Relaxed structures: AgCo3

Films of AgCo3 with (111) faces were cut to different thicknesses. Each has the bulk's composition, and bare surfaces. The in-plane lattice was held at the bulk's, and all atoms relaxed.

The (111) surface of AgCo3 (Pm-3m), 4.3 Å film, spin-polarized, relaxed in PBE (VASP):
8
Lattice="5.2253 0 0 -2.6127 4.5252 0 0 0 15.1332" pbc="T T F"
Ag 2.613 1.508 6.143
Co 0 1.482 6.667
Co -1.329 3.784 6.667
Co 1.329 3.784 6.667
Co 1.284 0.741 8.467
Co 3.942 0.741 8.467
Co 2.613 3.043 8.467
Ag 0 3.017 8.99

The (111) surface of AgCo3 (Pm-3m), 6.4 Å film, spin-polarized, relaxed in PBE (VASP):
12
Lattice="5.2253 0 0 -2.6127 4.5252 0 0 0 17.2665" pbc="T T F"
Ag 2.613 1.508 6.294
Co 0 1.381 6.632
Co -1.417 3.835 6.632
Co 1.417 3.835 6.632
Co 1.306 0.754 8.633
Co 3.919 0.754 8.633
Ag 0 3.017 8.633
Co 2.613 3.017 8.633
Co 2.613 0.127 10.634
Co 1.417 2.199 10.634
Co 3.809 2.199 10.634
Ag 0 0 10.972

The (111) surface of AgCo3 (Pm-3m), 8.5 Å film, spin-polarized, relaxed in PBE (VASP):
16
Lattice="5.2253 0 0 -2.6127 4.5252 0 0 0 19.3997" pbc="T T F"
Ag 2.613 1.508 6.196
Co 0 1.403 6.649
Co -1.398 3.824 6.649
Co 1.398 3.824 6.649
Co 1.357 0.783 8.548
Co 3.868 0.783 8.548
Co 2.613 2.958 8.548
Ag 0 3.017 8.743
Ag 0 0 10.656
Co 2.613 0.059 10.851
Co 1.357 2.233 10.851
Co 3.868 2.233 10.851
Co 0 1.614 12.751
Co -1.215 3.718 12.751
Co 1.215 3.718 12.751
Ag 2.613 1.508 13.203
